Crystal record: NbCu (P4/nmm)

This crystal was built from TiCu (P-6m2; itself made from Ti by substitution) by relaxing it anew from a structure of space group P4/nmm, then replacing Ti by Nb.

We optimised the atoms and lattice with plane-wave PBE in GPAW, keeping the symmetry. For comparison we relaxed it with the machine-learned potential PET-MAD-S 1.6.

Computing times, on virtual CPUs of a shared server
Method | k-points | One run
PBE (GPAW) | 12×12×6 | 80 s on 2 CPUs
PET-MAD-S 1.6 | n/a | under 1 s on 1 CPU
One run is the wall time to compute the 4-atom cell from scratch, at fixed geometry with those k-points, plus any analysis of its bands, orbitals and charges, which differs between methods.

A machine-learned potential finds that this structure, once disturbed, distorts and gains at least 45 meV per atom. The density of states is a broadened average over interpolated bands, and can be 20% or more from the value at the Fermi level itself. The Fermi velocity is from interpolated bands, which at times puts it 10 to 20% too low.

The crystal is tetragonal (P4/nmm). Its primitive cell in fractional coordinates:
a, b, c = 3.299, 3.299, 5.698 Å; α, β, γ = 90°, 90°, 90°
Nb 0 0.5 0.3654
Nb 0.5 0 0.6346
Cu 0 0.5 0.8902
Cu 0.5 0 0.1098

Property | PBE | PET-MAD-S 1.6
Formation energy (eV/atom) | 0.143 | 0.095
Volume per atom (Å³) | 15.50 | 15.20
Density of states at E_F (states/eV per atom) | 0.99 | n/a
Mean Fermi velocity (10⁵ m/s) | 3.1 | n/a

It has no band gap in PBE, and the states at the Fermi level are mainly Nb d.

At 0 K, PET-MAD-S 1.6 finds almost no stiffness against one strain. In PBE it is unstable against its elements.